Relaxed structures: GaAlBN3

In GaAlBN3, every Ga atom was replaced by Sc, Y or In. Each began in the structure of GaAlBN3, and the atoms and the lattice relaxed within its symmetry.

ScAlBN3 (P3m1), unstable to distortion according to a learned potential, relaxed in rev-vdW-DF2 (VASP):
{"group": "P3m1", "cell": {"a": 2.963, "c": 15.11}, "sites": [["Al", "1b", "1/3", "2/3", 0.1275], ["Al", "1b", "1/3", "2/3", 0.4837], ["B", "1a", 0, 0, 0.9702], ["B", "1b", "1/3", "2/3", 0.8187], ["N", "1b", "1/3", "2/3", 0.0025], ["N", "1b", "1/3", "2/3", 0.3625], ["N", "1b", "1/3", "2/3", 0.7199], ["N", "1c", "2/3", "1/3", 0.1799], ["N", "1c", "2/3", "1/3", 0.5364], ["N", "1c", "2/3", "1/3", 0.8544], ["Sc", "1a", 0, 0, 0.294], ["Sc", "1a", 0, 0, 0.6503]]}

InAlBN3 (P3m1), held on the lattice of GaAlBN3, relaxed in rev-vdW-DF2 (VASP):
{"group": "P3m1", "cell": {"a": 2.927, "c": 14.794}, "sites": [["Al", "1b", "1/3", "2/3", 0.1214], ["Al", "1b", "1/3", "2/3", 0.4844], ["B", "1a", 0, 0, 0.9663], ["B", "1b", "1/3", "2/3", 0.8241], ["In", "1a", 0, 0, 0.2909], ["In", "1a", 0, 0, 0.6539], ["N", "1b", "1/3", "2/3", 0.3658], ["N", "1b", "1/3", "2/3", 0.7273], ["N", "1b", "1/3", "2/3", 0.9985], ["N", "1c", "2/3", "1/3", 0.1725], ["N", "1c", "2/3", "1/3", 0.5359], ["N", "1c", "2/3", "1/3", 0.859]]}
